Crystal record: Pt5Ni4Ag (P4/mmm)

Pt5Ni4Ag was derived from Pt5Ni4Cu (P4/mmm) by replacing Cu by Ag.

Structure relaxed by PBEsol in the program VASP. Also run on that structure: r2SCAN+rVV10 (VASP). Relaxed separately: the machine-learned potential PET-OMat-S.

Computing times, on virtual CPUs of a shared Intel Xeon server
Method | k-points | One run
PBEsol (VASP) | 11×11×2 | not given
r2SCAN+rVV10 (VASP) | 11×11×2 | not given
PET-OMat-S | n/a | under 1 s on 1 CPU
PBEsol+DMFT (w2dynamics) | 14×14×2 | 19 min on 8 CPUs
One run is the wall time to compute the 10-atom cell from scratch, at fixed geometry with those k-points, plus any analysis of its bands, orbitals and charges, which differs between methods. DMFT's k-points and times are for primitive cells, which can have fewer atoms, and one run covers its bands and all the iterations of its loop.

The anisotropy is the energy with the spins across an axis, as a mean over such directions, less that with them along it. Here that axis is the crystal's main axis of symmetry. It is the spin-orbit part alone, with no dipolar or shape energy, for a perfectly ordered crystal at 0 K, from the magnetic force theorem on a finer k-mesh than the one listed (in the first method, 24×24×4). In tests on 17 metals, PBEsol gave the measured sign for 16, but came within a factor of two for only 10. The spins were started parallel, and another order may lie lower.

The crystal is tetragonal (P4/mmm). Its primitive cell in extended XYZ format, in Å:
10
Lattice="2.7 0 0 0 2.7 0 0 0 18.3719" pbc="T T T"
Ni 0 0 1.769
Ni 0 0 16.603
Ni 0 0 5.305
Ni 0 0 13.067
Ag 0 0 9.186
Pt 1.35 1.35 0
Pt 1.35 1.35 3.539
Pt 1.35 1.35 14.833
Pt 1.35 1.35 7.041
Pt 1.35 1.35 11.331

Method | Formation energy (eV/atom) | Spin moment per atom (μB) | Volume per atom (Å³) | Magnetocrystalline anisotropy (positive for an easy axis), in meV/atom
PBEsol | −0.061 | 0.39 | 13.39 | 0.354
PET-OMat-S | −0.071 | n/a | 13.96 | n/a
r2SCAN+rVV10 | n/a | 0.53 | n/a | n/a

It has no band gap in PBEsol, and the states at the Fermi level are mainly Ni d and Pt d. Dynamical mean-field theory (PBEsol+DMFT in w2dynamics; U = 8.5 eV and J = 0.93 eV on Ni d) describes the paramagnet at 600 K. Such results depend on U and J. The paramagnet is a Fermi liquid. It has a mass enhancement of 1.6 and no large unscreened d moment.

At 0 K, PET-OMat-S finds no imaginary vibration at the zone centre.